Sr2AgAl (Fm-3m)

Sr2AgAl was derived from Sr2AgZn (Fm-3m) by replacing Zn by Al.

Structure relaxed by r2SCAN in our DFT code. Relaxed separately: PBEsol (our DFT code).

Computing times, on virtual CPUs of a shared AMD EPYC server
Method | k-points | One run
r2SCAN (our DFT code) | 9×9×9 | 29 s on 1 CPU
PBEsol (our DFT code) | 9×9×9 | 16 s on 1 CPU
r2SCAN-L (VASP) | 9×9×9 | not given
revTPSS (VASP) | 9×9×9 | not given
HSE06 (our DFT code) | 7×7×7 | 39 s on 4 CPUs
HSEsol (our DFT code) | 7×7×7 | 42 s on 4 CPUs
One run is the wall time to compute the 4-atom cell from scratch, at fixed geometry with those k-points, plus any analysis of its bands, orbitals and charges, which differs between methods.

The plasma energy is the unscreened one, from the bands' slopes on the Fermi surface, which was sampled on a fine grid of its own, and not on the k-mesh. It is not the plasmon's energy, which is shifted by transitions between bands. Among metals that have been measured, Drude fits to optical data mostly come within 10% of such values for simple and noble metals. They are up to about 40% lower for transition metals and their compounds, and lower still for strongly correlated ones. The resistivity is only the part that phonons cause in a perfect, ordered crystal, by the Boltzmann equation with harmonic phonons and no thermal expansion. ABINIT's is scaled to our DFT code's PBEsol plasma energy. In tests, half of 74 compounds measured 1.1 to 2 times r2SCAN's value, or 1.2 to 2.1 times PBEsol's, in part from their defects. A quarter measured more, carbides often several times as much, and a few about a third less than was computed. The k-mesh alone can make changes of about 3% in the density of states, so its trend here is hardly resolved.

Method | Formation energy (eV/atom) | Volume per atom (Å³) | Resistivity from phonons at 300 K (mean over directions), in μΩ cm | Drude plasma energy (mean over directions), in eV
r2SCAN | −0.146 | 30.54 | 35.2 | 4.22
PBEsol | −0.128 | 29.08 | 37.1 | 4.08

It has no band gap in r2SCAN, and the states at the Fermi level are mainly Al p. It has none in HSE06 or HSEsol either.

At 0 K, r2SCAN finds no imaginary vibration in a supercell of 32 atoms, though the machine-learned potential MACE-MPA-0 finds a vibration that is very soft or unstable.

The crystal is cubic, Fm-3m (No. 225), with a = 7.877 Å. Its sites are Al 4b (0, 0, 1/2); Sr 8c (1/4, 1/4, 1/4); Ag 4a (0, 0, 0).